Relaxed structures: Na4NpO5

In Na4NpO5, one O atom in 15 (6-fold site) was replaced by N, F or Cl. All runs used one cell of 30 atoms, in which the atoms and the lattice relaxed.

Na4NpO5 (I4/m), spin-polarized, relaxed in PBEsol+U (our DFT code):
{"group": "I4/m", "cell": {"a": 7.531, "c": 4.598}, "sites": [["Na", "8h", 0.1015, 0.6986, 0.5], ["Np", "2a", 0, 0, 0], ["O", "2b", 0, 0, 0.5], ["O", "8h", 0.0764, 0.7454, 0]]}

Na4NpO5 (I4/m), spin-polarized, relaxed in r2SCAN (VASP):
{"group": "I4/m", "cell": {"a": 7.441, "c": 4.607}, "sites": [["Na", "8h", 0.0962, 0.6965, 0.5], ["Np", "2a", 0, 0, 0], ["O", "2b", 0, 0, 0.5], ["O", "8h", 0.0792, 0.7428, 0]]}

N substituting for O (6-fold site) in Na4NpO5 (I4/m), 1 in 15, spin-polarized, relaxed in PBEsol (our DFT code):
{"group": "I4/m", "cell": {"a": 7.626, "c": 13.544}, "sites": [["N", "2b", 0, 0, 0.5], ["Na", "8h", 0.107, 0.6953, 0.5], ["Na", "16i", 0.1074, 0.6994, 0.1673], ["Np", "2a", 0, 0, 0], ["Np", "4e", 0, 0, 0.3372], ["O", "4e", 0, 0, 0.1695], ["O", "8h", 0.0739, 0.7498, 0], ["O", "16i", 0.0745, 0.7475, 0.3342]]}

N substituting for O (6-fold site) in Na4NpO5 (I4/m), 1 in 15, spin-polarized, relaxed in PBEsol+U (our DFT code) (doubtful):
{"group": "I4/m", "cell": {"a": 7.57, "c": 13.817}, "sites": [["N", "2b", 0, 0, 0.5], ["Na", "8h", 0.1038, 0.6941, 0.5], ["Na", "16i", 0.1043, 0.6986, 0.1666], ["Np", "2a", 0, 0, 0], ["Np", "4e", 0, 0, 0.3318], ["O", "4e", 0, 0, 0.1658], ["O", "8h", 0.0773, 0.7469, 0], ["O", "16i", 0.0762, 0.7458, 0.333]]}

N substituting for O (6-fold site) in Na4NpO5 (I4/m), 1 in 15, spin-polarized, relaxed in r2SCAN (VASP):
{"group": "I4/m", "cell": {"a": 7.536, "c": 13.603}, "sites": [["N", "2b", 0, 0, 0.5], ["Na", "8h", 0.103, 0.6924, 0.5], ["Na", "16i", 0.1026, 0.6977, 0.1674], ["Np", "2a", 0, 0, 0], ["Np", "4e", 0, 0, 0.3376], ["O", "4e", 0, 0, 0.1705], ["O", "8h", 0.0775, 0.7471, 0], ["O", "16i", 0.0773, 0.7446, 0.3344]]}

F substituting for O (6-fold site) in Na4NpO5 (I4/m), 1 in 15, spin-polarized, relaxed in PBEsol (our DFT code):
{"group": "I4/m", "cell": {"a": 7.483, "c": 14.022}, "sites": [["F", "2b", 0, 0, 0.5], ["Na", "8h", 0.0989, 0.6922, 0.5], ["Na", "16i", 0.0992, 0.6968, 0.1656], ["Np", "2a", 0, 0, 0], ["Np", "4e", 0, 0, 0.3249], ["O", "4e", 0, 0, 0.1644], ["O", "8h", 0.0833, 0.7419, 0], ["O", "16i", 0.078, 0.7445, 0.3321]]}

F substituting for O (6-fold site) in Na4NpO5 (I4/m), 1 in 15, spin-polarized, relaxed in PBEsol+U (our DFT code):
{"group": "I4/m", "cell": {"a": 7.479, "c": 14.138}, "sites": [["F", "2b", 0, 0, 0.5], ["Na", "8h", 0.0954, 0.6893, 0.5], ["Na", "16i", 0.0997, 0.6981, 0.1639], ["Np", "2a", 0, 0, 0], ["Np", "4e", 0, 0, 0.3248], ["O", "4e", 0, 0, 0.1693], ["O", "8h", 0.0876, 0.7344, 0], ["O", "16i", 0.0771, 0.7464, 0.3305]]}

F substituting for O (6-fold site) in Na4NpO5 (I4/m), 1 in 15, spin-polarized, relaxed in r2SCAN (VASP):
{"group": "I4/m", "cell": {"a": 7.405, "c": 14.081}, "sites": [["F", "2b", 0, 0, 0.5], ["Na", "8h", 0.0957, 0.6926, 0.5], ["Na", "16i", 0.0939, 0.6949, 0.1655], ["Np", "2a", 0, 0, 0], ["Np", "4e", 0, 0, 0.3247], ["O", "4e", 0, 0, 0.1643], ["O", "8h", 0.0852, 0.739, 0], ["O", "16i", 0.0808, 0.7416, 0.3321]]}

Cl substituting for O (6-fold site) in Na4NpO5 (I4/m), 1 in 15, spin-polarized, relaxed in PBEsol (our DFT code):
{"group": "I4/m", "cell": {"a": 7.587, "c": 14.407}, "sites": [["Cl", "2b", 0, 0, 0.5], ["Na", "8h", 0.1056, 0.678, 0.5], ["Na", "16i", 0.1089, 0.6977, 0.1643], ["Np", "2a", 0, 0, 0], ["Np", "4e", 0, 0, 0.3143], ["O", "4e", 0, 0, 0.1583], ["O", "8h", 0.0867, 0.7446, 0], ["O", "16i", 0.0759, 0.7483, 0.3259]]}

Cl substituting for O (6-fold site) in Na4NpO5 (I4/m), 1 in 15, spin-polarized, relaxed in PBEsol+U (our DFT code):
{"group": "I4/m", "cell": {"a": 7.584, "c": 14.559}, "sites": [["Cl", "2b", 0, 0, 0.5], ["Na", "8h", 0.102, 0.6755, 0.5], ["Na", "16i", 0.1099, 0.6993, 0.1625], ["Np", "2a", 0, 0, 0], ["Np", "4e", 0, 0, 0.3138], ["O", "4e", 0, 0, 0.1621], ["O", "8h", 0.0904, 0.7376, 0], ["O", "16i", 0.0747, 0.7499, 0.3234]]}
